Relaxed structures: Mg2PbMnO6

One point defect at a time was put into Mg2PbMnO6: O vacancy (site 2 of 2); Mg vacancy (site 2 of 2). The perfect cell has 40 atoms. Its lattice was held, and the atoms relaxed.

A neutral O vacancy (site 2 of 2) in Mg2PbMnO6 (R3), 40-atom cell, spin-polarized, relaxed in r2SCAN:
39
Lattice="-5.1801 2.9907 -4.6255 5.1801 2.9907 -4.6255 0 -5.9814 -4.6255" pbc="T T T"
O 0.979 -1.581 -10.869
O -1.841 -0.043 -10.76
O 0.94 1.663 -10.798
Mg 0.072 0.04 -10.118
Pb -2.556 1.506 -9.248
Pb 2.59 1.473 -9.209
Pb -0.2 -2.657 -8.872
O -3.243 -3.167 -8.424
O 1.878 -3.212 -8.364
O 4.411 -1.261 -8.38
O -3.703 -0.06 -8.397
O 1.436 -0.141 -8.407
O -0.65 1.166 -8.411
O 1.773 3.231 -8.409
O -1.116 4.403 -8.397
Mg 2.618 -1.553 -7.543
Mg -2.726 -1.505 -7.469
Mg -0.009 2.995 -7.432
Mn 0.09 0.067 -7.014
O -1.611 -0.193 -6.281
O -1.695 3.096 -6.254
O 0.916 -4.615 -6.205
O -1.839 -2.966 -6.24
O 0.938 -1.382 -6.197
O 3.515 -0.104 -6.206
O -4.432 1.49 -6.222
O 0.732 1.483 -6.222
O 3.521 3.098 -6.21
Mg -2.519 1.485 -5.381
Mg 0.012 -3.013 -5.325
Mg 2.521 1.562 -5.302
O -0.665 -1.693 -3.773
O 1.794 0.248 -3.796
O -1.131 1.395 -3.813
Mg -0.004 0.029 -2.945
Mn -0.011 -2.967 -2.481
Mn -2.585 1.477 -2.517
Mn 2.582 1.468 -2.496
Pb 0.007 -0.038 -0.042

A neutral O vacancy (site 2 of 2) in Mg2PbMnO6 (R3), 40-atom cell, spin-polarized, relaxed in PBEsol:
39
Lattice="-5.1861 2.9942 -4.6213 5.1861 2.9942 -4.6213 0 -5.9884 -4.6213" pbc="T T T"
O 0.991 -1.582 -10.863
O -1.849 -0.052 -10.752
O 0.933 1.675 -10.793
Mg 0.068 0.042 -10.112
Pb -2.561 1.508 -9.223
Pb 2.588 1.47 -9.181
Pb -0.195 -2.665 -8.866
O -3.229 -3.175 -8.42
O 1.885 -3.22 -8.352
O 4.412 -1.249 -8.371
O 1.416 -0.157 -8.4
O -3.719 -0.068 -8.389
O -0.64 1.166 -8.403
O 1.774 3.251 -8.401
O -1.127 4.402 -8.386
Mg 2.62 -1.555 -7.532
Mg -2.725 -1.507 -7.461
Mg -0.008 2.996 -7.432
Mn 0.084 0.06 -7.006
O -1.601 -0.195 -6.286
O 0.929 -4.62 -6.203
O -1.84 -2.979 -6.247
O 0.93 -1.376 -6.198
O 3.528 -0.1 -6.207
O -4.441 1.484 -6.221
O 0.733 1.475 -6.224
O -1.7 3.11 -6.248
O 3.521 3.114 -6.208
Mg -2.524 1.484 -5.377
Mg 0.01 -3.017 -5.324
Mg 2.53 1.564 -5.3
Pb -5.176 2.958 -4.647
O -0.652 -1.698 -3.769
O 1.794 0.264 -3.79
O -1.138 1.395 -3.809
Mg -0.004 0.029 -2.939
Mn -0.012 -2.97 -2.475
Mn -2.583 1.482 -2.511
Mn 2.583 1.472 -2.487

A neutral Mg vacancy (site 2 of 2) in Mg2PbMnO6 (R3), 40-atom cell, spin-polarized, relaxed in r2SCAN:
{"group": "R3", "cell": {"a": 10.36, "c": 13.877}, "sites": [["Mg", "3a", 0, 0, 0.2139], ["Mg", "9b", 0.1657, 0.3368, 0.5439], ["Mg", "9b", 0.1668, 0.3357, 0.0515], ["Mn", "3a", 0, 0, 0.5142], ["Mn", "9b", 0.1657, 0.831, 0.8446], ["O", "9b", 0.0035, 0.6834, 0.7799], ["O", "9b", 0.0058, 0.3626, 0.607], ["O", "9b", 0.0069, 0.1986, 0.7827], ["O", "9b", 0.0085, 0.8583, 0.5952], ["O", "9b", 0.0162, 0.1683, 0.4444], ["O", "9b", 0.0211, 0.8261, 0.9382], ["O", "9b", 0.1649, 0.0135, 0.1147], ["O", "9b", 0.1685, 0.6918, 0.9387], ["Pb", "3a", 0, 0, 0.0008], ["Pb", "9b", 0.1726, 0.3454, 0.334]]}

A neutral Mg vacancy (site 2 of 2) in Mg2PbMnO6 (R3), 40-atom cell, spin-polarized, relaxed in PBEsol:
{"group": "R3", "cell": {"a": 10.372, "c": 13.864}, "sites": [["Mg", "3a", 0, 0, 0.2144], ["Mg", "9b", 0.1651, 0.3367, 0.5438], ["Mg", "9b", 0.167, 0.3359, 0.0517], ["Mn", "3a", 0, 0, 0.5132], ["Mn", "9b", 0.1655, 0.8311, 0.8437], ["O", "9b", 0.0055, 0.6849, 0.7806], ["O", "9b", 0.0066, 0.3641, 0.6075], ["O", "9b", 0.009, 0.1997, 0.7838], ["O", "9b", 0.009, 0.8598, 0.5942], ["O", "9b", 0.0161, 0.1665, 0.4446], ["O", "9b", 0.0213, 0.8248, 0.9385], ["O", "9b", 0.166, 0.0146, 0.1154], ["O", "9b", 0.1686, 0.6929, 0.9385], ["Pb", "3a", 0, 0, 0.9995], ["Pb", "9b", 0.1726, 0.3461, 0.333]]}
